Computed properties of Ta2GaGe (R3m)

Ta2GaGe was built from Ta2GaC (R3m) by replacing C by Ge.

Method
Structure relaxed by r2SCAN in our DFT code. Relaxed separately: the hybrid HSE06 (our DFT code) and PBEsol (our DFT code).

Computing times, on virtual CPUs of a shared AMD EPYC server
Method | k-points | One run
r2SCAN (our DFT code) | 14×14×14 | 1.9 min on 1 CPU
r2SCAN (VASP) | 14×14×14 | not given
PBEsol (our DFT code) | 14×14×14 | 72 s on 1 CPU
r2SCAN+rVV10 (VASP) | 14×14×14 | not given
TM (VASP) | 14×14×14 | not given
HSE06 (our DFT code) | 11×11×11 | 39 s on 8 CPUs
RPA@r2SCAN (VASP) | n/a | not given
One run is the wall time to compute the 4-atom cell from scratch, at fixed geometry with those k-points, plus any analysis of its bands, orbitals and charges, which differs between methods. The RPA's time for a cell covers about twenty starts of its program, on the primitive cell and several k-meshes, which count as one run.

The cell's proportions changed by 36% as it relaxed. A machine-learned potential finds that this structure, once disturbed, distorts and gains at least 81 meV per atom. The Fermi velocity is from interpolated bands, which at times puts it 10 to 20% too low. HSE06 tends to make a metal's bands too wide and its moments too large, so a GGA is often nearer to measurement. The density of states is a broadened average over interpolated bands, and can be 20% or more from the value at the Fermi level itself.

Properties
Formation energy (eV/atom): r2SCAN gives −0.048, HSE06 gives −0.107, PBEsol gives −0.101
Volume per atom (Å³): r2SCAN gives 16.78, HSE06 gives 16.83, PBEsol gives 16.52
Density of states at E_F (states/eV per atom): r2SCAN gives 0.56, HSE06 gives 0.50, PBEsol gives 0.59
Highest phonon at Γ (cm⁻¹): r2SCAN gives 243, HSE06 gives 238, PBEsol gives 243
Mean Fermi velocity (10⁵ m/s): r2SCAN gives 5.4, HSE06 gives 6.1, PBEsol gives 5.1

It has no band gap in r2SCAN, and the states at the Fermi level are mainly Ta d. It has none in HSE06 either.

Stability
At 0 K, r2SCAN finds no imaginary vibration at the zone centre. The RPA's numerical error is about 5 meV per atom in a crystal with a clear gap and 15 in one without, or at times three times that, so it doesn't resolve smaller differences. In RPA@r2SCAN (VASP), at the r2SCAN geometry, this crystal's formation energy from the elements is −0.085 eV/atom.

Structure
The crystal is trigonal (R3m). Its primitive cell in extended XYZ format, in Å:
4
Lattice="-1.4755 2.5557 0 1.4755 2.5557 0 -1.4755 -0.8519 -8.9006" pbc="T T T"
Ge -1.476 0.852 -7.298
Ga 0 3.408 -2.853
Ta -1.476 2.556 -0.616
Ta -1.476 2.556 -5.087